Relaxed structures: W2Mo2GeSi7

In W2Mo2GeSi7, every W atom was replaced by Nb or Ta. Each began in the structure of W2Mo2GeSi7, and the atoms and the lattice relaxed within its symmetry.

W2Mo2GeSi7 (P4mm), relaxed in LAK (VASP):
{"group": "P4mm", "cell": {"a": 3.235, "c": 15.769}, "sites": [["Ge", "1a", 0, 0, 0.3318], ["Mo", "1a", 0, 0, 0.5028], ["Mo", "1a", 0, 0, 0.9985], ["Si", "1a", 0, 0, 0.1643], ["Si", "1a", 0, 0, 0.669], ["Si", "1a", 0, 0, 0.8325], ["Si", "1b", 0.5, 0.5, 0.0809], ["Si", "1b", 0.5, 0.5, 0.4218], ["Si", "1b", 0.5, 0.5, 0.5851], ["Si", "1b", 0.5, 0.5, 0.917], ["W", "1b", 0.5, 0.5, 0.2459], ["W", "1b", 0.5, 0.5, 0.7504]]}

W2Mo2GeSi7 (P4mm), relaxed in rev-vdW-DF2 (CP2K):
{"group": "P4mm", "cell": {"a": 3.242, "c": 15.878}, "sites": [["Ge", "1a", 0, 0, 0.332], ["Mo", "1a", 0, 0, 0.5033], ["Mo", "1a", 0, 0, 0.9981], ["Si", "1a", 0, 0, 0.1635], ["Si", "1a", 0, 0, 0.669], ["Si", "1a", 0, 0, 0.8328], ["Si", "1b", 0.5, 0.5, 0.08], ["Si", "1b", 0.5, 0.5, 0.4232], ["Si", "1b", 0.5, 0.5, 0.5851], ["Si", "1b", 0.5, 0.5, 0.9173], ["W", "1b", 0.5, 0.5, 0.2452], ["W", "1b", 0.5, 0.5, 0.7506]]}

Nb2Mo2GeSi7 (P4mm), relaxed in PBE (GPAW):
{"group": "P4mm", "cell": {"a": 3.261, "c": 16.258}, "sites": [["Ge", "1a", 0, 0, 0.3353], ["Mo", "1a", 0, 0, 0.5027], ["Mo", "1a", 0, 0, 0.9986], ["Nb", "1b", 0.5, 0.5, 0.2466], ["Nb", "1b", 0.5, 0.5, 0.7505], ["Si", "1a", 0, 0, 0.161], ["Si", "1a", 0, 0, 0.6659], ["Si", "1a", 0, 0, 0.8353], ["Si", "1b", 0.5, 0.5, 0.079], ["Si", "1b", 0.5, 0.5, 0.4236], ["Si", "1b", 0.5, 0.5, 0.5836], ["Si", "1b", 0.5, 0.5, 0.9181]]}

Nb2Mo2GeSi7 (P4mm), relaxed in LAK (VASP):
{"group": "P4mm", "cell": {"a": 3.267, "c": 16.251}, "sites": [["Ge", "1a", 0, 0, 0.3363], ["Mo", "1a", 0, 0, 0.5029], ["Mo", "1a", 0, 0, 0.9984], ["Nb", "1b", 0.5, 0.5, 0.2462], ["Nb", "1b", 0.5, 0.5, 0.7506], ["Si", "1a", 0, 0, 0.1599], ["Si", "1a", 0, 0, 0.6653], ["Si", "1a", 0, 0, 0.836], ["Si", "1b", 0.5, 0.5, 0.0785], ["Si", "1b", 0.5, 0.5, 0.4242], ["Si", "1b", 0.5, 0.5, 0.5836], ["Si", "1b", 0.5, 0.5, 0.9183]]}

Nb2Mo2GeSi7 (P4mm), relaxed in rev-vdW-DF2 (CP2K):
{"group": "P4mm", "cell": {"a": 3.266, "c": 16.286}, "sites": [["Ge", "1a", 0, 0, 0.335], ["Mo", "1a", 0, 0, 0.5033], ["Mo", "1a", 0, 0, 0.9983], ["Nb", "1b", 0.5, 0.5, 0.2456], ["Nb", "1b", 0.5, 0.5, 0.7506], ["Si", "1a", 0, 0, 0.1605], ["Si", "1a", 0, 0, 0.6663], ["Si", "1a", 0, 0, 0.8351], ["Si", "1b", 0.5, 0.5, 0.0782], ["Si", "1b", 0.5, 0.5, 0.4248], ["Si", "1b", 0.5, 0.5, 0.5838], ["Si", "1b", 0.5, 0.5, 0.9182]]}

Ta2Mo2GeSi7 (P4mm), relaxed in PBE (GPAW):
{"group": "P4mm", "cell": {"a": 3.264, "c": 16.229}, "sites": [["Ge", "1a", 0, 0, 0.3355], ["Mo", "1a", 0, 0, 0.5027], ["Mo", "1a", 0, 0, 0.9986], ["Si", "1a", 0, 0, 0.1611], ["Si", "1a", 0, 0, 0.6658], ["Si", "1a", 0, 0, 0.8354], ["Si", "1b", 0.5, 0.5, 0.0789], ["Si", "1b", 0.5, 0.5, 0.4234], ["Si", "1b", 0.5, 0.5, 0.5834], ["Si", "1b", 0.5, 0.5, 0.9182], ["Ta", "1b", 0.5, 0.5, 0.2465], ["Ta", "1b", 0.5, 0.5, 0.7505]]}

Ta2Mo2GeSi7 (P4mm), relaxed in LAK (VASP):
{"group": "P4mm", "cell": {"a": 3.263, "c": 16.17}, "sites": [["Ge", "1a", 0, 0, 0.3358], ["Mo", "1a", 0, 0, 0.5029], ["Mo", "1a", 0, 0, 0.9984], ["Si", "1a", 0, 0, 0.1607], ["Si", "1a", 0, 0, 0.6658], ["Si", "1a", 0, 0, 0.8354], ["Si", "1b", 0.5, 0.5, 0.0788], ["Si", "1b", 0.5, 0.5, 0.4237], ["Si", "1b", 0.5, 0.5, 0.5836], ["Si", "1b", 0.5, 0.5, 0.9181], ["Ta", "1b", 0.5, 0.5, 0.2462], ["Ta", "1b", 0.5, 0.5, 0.7506]]}

Ta2Mo2GeSi7 (P4mm), relaxed in rev-vdW-DF2 (CP2K):
{"group": "P4mm", "cell": {"a": 3.267, "c": 16.237}, "sites": [["Ge", "1a", 0, 0, 0.3348], ["Mo", "1a", 0, 0, 0.5032], ["Mo", "1a", 0, 0, 0.9984], ["Si", "1a", 0, 0, 0.1609], ["Si", "1a", 0, 0, 0.6664], ["Si", "1a", 0, 0, 0.835], ["Si", "1b", 0.5, 0.5, 0.0784], ["Si", "1b", 0.5, 0.5, 0.4245], ["Si", "1b", 0.5, 0.5, 0.5838], ["Si", "1b", 0.5, 0.5, 0.9182], ["Ta", "1b", 0.5, 0.5, 0.2457], ["Ta", "1b", 0.5, 0.5, 0.7507]]}
